Crystal record: HfZr3Ti4Ge4 (Amm2)

This crystal was modelled from HfTiGe (I4/mmm) by replacing 75% of the Hf by Zr in an ordered pattern.

How was it computed?
We optimised the atoms and lattice with plane-wave r2SCAN in VASP, keeping the symmetry. For comparison we relaxed it with PBEsol (Quantum ESPRESSO) and the machine-learned potential PET-OMat-S.

Computing times, on virtual CPUs of a shared Intel Xeon server
Method | k-points | One run
r2SCAN (VASP) | 6×6×6 | not given
r2SCAN (GPAW) | 6×6×6 | 17 min on 8 CPUs
PBEsol (Quantum ESPRESSO) | 6×6×6 | not given
PET-OMat-S | n/a | under 1 s on 1 CPU
One run is the wall time to compute the 12-atom cell from scratch, at fixed geometry with those k-points, plus any analysis of its bands, orbitals and charges, which differs between methods.

The density of states is a broadened average over interpolated bands, and can be 20% or more from the value at the Fermi level itself.

What does the calculation predict?
Method | Formation energy (eV/atom) | Volume per atom (Å³) | Bulk modulus (GPa) | Density of states within 0.4 eV of E_F (states/eV per atom)
r2SCAN | −0.782 | 17.98 | n/a | 0.90
PBEsol | −0.789 | 17.45 | n/a | 0.90
PET-OMat-S | −0.726 | 18.05 | 123 | n/a

It has no band gap in r2SCAN, and the states at the Fermi level are mainly Ti d.

What is known of its stability?
At 0 K, PET-OMat-S finds no imaginary vibration in a supercell of 48 atoms.

Where are the atoms?
The crystal is orthorhombic (Amm2). Its primitive cell in fractional coordinates:
a, b, c = 5.378, 5.378, 7.929 Å; α, β, γ = 109.83°, 90°, 90°
Ti 0.7495 0.25 0.9995
Ti 0.2505 0.7495 0.9995
Ti 0.2505 0.25 0.9995
Ti 0.7495 0.7495 0.9995
Ge 0 0.3693 0.7385
Ge 0.5 0.8692 0.7384
Ge 0.5 0.1313 0.2626
Ge 0 0.6302 0.2604
Zr 0 0.1793 0.3585
Zr 0.5 0.6791 0.3583
Zr 0 0.8208 0.6416
Hf 0.5 0.3218 0.6436